Er4Ni2C5 (Pmm2)

The starting structure is Materials Project mp-1206215.

Method
VASP relaxed the atoms and the lattice in PBE, with PBE PAW potentials (C, Ni_pv, Er_3), a 520 eV cutoff, Gaussian smearing of 0.1 eV and 7×2×7 k-points along the computed cell's own vectors. The spins are collinear and spin–orbit coupling is left out, so no moment has an orbital part. An atom's moment is the part within a sphere round it, so the atoms' moments needn't add up to the cell's.

Computing times, on virtual CPUs of a shared Intel Xeon server
Method | k-points | Work | Runs | Total CPU time
PBE (VASP) | 7×2×7 | 1 cell of 11 atoms, relaxed | 7 | 3.3 h
A total includes any relaxation, mostly from another method's geometry, and further runs for band edges, spin states, other properties or references, whose cells and meshes can differ.

The 4f electrons of Er are frozen in the core, as in Er³⁺, so no computed moment includes theirs. By Hund's rules the free ion has 9 μB, from spin and orbit together, and a crystal's field can lower that. The PBE formation energy is against the pure elements, each relaxed by the same method, and has no fitted corrections. In a test on known compounds, such values lay typically 0.05 eV per atom from measured enthalpies, and over 0.18 in one case of ten. It doesn't show whether the crystal is stable against other compounds.

Structure
The crystal is orthorhombic (Pmm2). Its 11-atom cell in JSON:
{"lattice_angstrom": [[3.5866, 0.0, 0.0], [0.0, 11.5248, 0.0], [0.0, 0.0, 3.6705]], "species": ["C", "C", "C", "C", "C", "Ni", "Ni", "Er", "Er", "Er", "Er"], "fractional": [[0.0, 0.2291, 0.0], [0.0, 0.7709, 0.0], [0.0, 0.3325, 0.8025], [0.0, 0.6675, 0.8025], [0.5, 0.0, 0.5049], [0.0, 0.3846, 0.3022], [0.0, 0.6154, 0.3022], [0.5, 0.2034, 0.4965], [0.5, 0.7966, 0.4965], [0.5, 0.5, 0.7905], [0.0, 0.0, 0.0007]]}

Spin moments in μB, without the 4f electrons of Er, in the same order of atoms:
PBE: 0.00 0.00 0.00 0.00 0.00 0.00 0.00 0.00 0.00 0.00 0.00

Results
Net spin moment of the 11-atom cell, without the 4f electrons of Er: PBE gives 0.00 μB
Formation energy: PBE gives −0.396 eV/atom
Volume: PBE gives 13.79 Å³ per atom

In PBE the state given has no atom with a moment of 0.1 μB or more, and no gap or one of under 0.1 eV. Its spins started with sizes of 1.5 μB on Ni. The crystal was first relaxed from a start with parallel spins, and two other patterns of signs were then tried at that geometry. Both ended with much the same moments as the first. An order that wasn't tried may lie lower. The relaxation kept the symmetry of the atoms and their starting spins. Any distortions of under 0.02 Å were then averaged out.